Relaxed structures: Li2SrTa2O7

Biaxial strain was applied to Li2SrTa2O7 in the (001) plane. Positive strain is tensile. Indices refer to the conventional cell of the ordered crystal (I4/mmm). The atoms and the rest of the lattice relaxed, so that the only stress is the imposed one.

Li2SrTa2O7 (I4/mmm), -1.2% biaxial strain in the (001) plane, relaxed in PBE:
{"group": "I4/mmm", "cell": {"a": 3.926, "c": 18.775}, "sites": [["Li", "4d", 0, 0.5, 0.25], ["O", "2b", 0, 0, 0.5], ["O", "4e", 0, 0, 0.2851], ["O", "8g", 0, 0.5, 0.1027], ["Sr", "2a", 0, 0, 0], ["Ta", "4e", 0, 0, 0.3861]]}

Li2SrTa2O7 (I4/mmm), +1.2% biaxial strain in the (001) plane, relaxed in PBE:
{"group": "I4/mmm", "cell": {"a": 4.022, "c": 18.241}, "sites": [["Li", "4d", 0, 0.5, 0.25], ["O", "2b", 0, 0, 0.5], ["O", "4e", 0, 0, 0.282], ["O", "8g", 0, 0.5, 0.1048], ["Sr", "2a", 0, 0, 0], ["Ta", "4e", 0, 0, 0.3853]]}

Li2SrTa2O7 (I4/mmm), +2.4% biaxial strain in the (001) plane, relaxed in PBE:
{"group": "I4/mmm", "cell": {"a": 4.069, "c": 17.992}, "sites": [["Li", "4d", 0, 0.5, 0.25], ["O", "2b", 0, 0, 0.5], ["O", "4e", 0, 0, 0.2803], ["O", "8g", 0, 0.5, 0.1058], ["Sr", "2a", 0, 0, 0], ["Ta", "4e", 0, 0, 0.3847]]}

Li2SrTa2O7 (I4/mmm), +2.4% biaxial strain in the (001) plane, other dimensions held, relaxed in PBE:
{"group": "I4/mmm", "cell": {"a": 4.069, "c": 18.503}, "sites": [["Li", "4d", 0, 0.5, 0.25], ["O", "2b", 0, 0, 0.5], ["O", "4e", 0, 0, 0.2849], ["O", "8g", 0, 0.5, 0.1035], ["Sr", "2a", 0, 0, 0], ["Ta", "4e", 0, 0, 0.387]]}
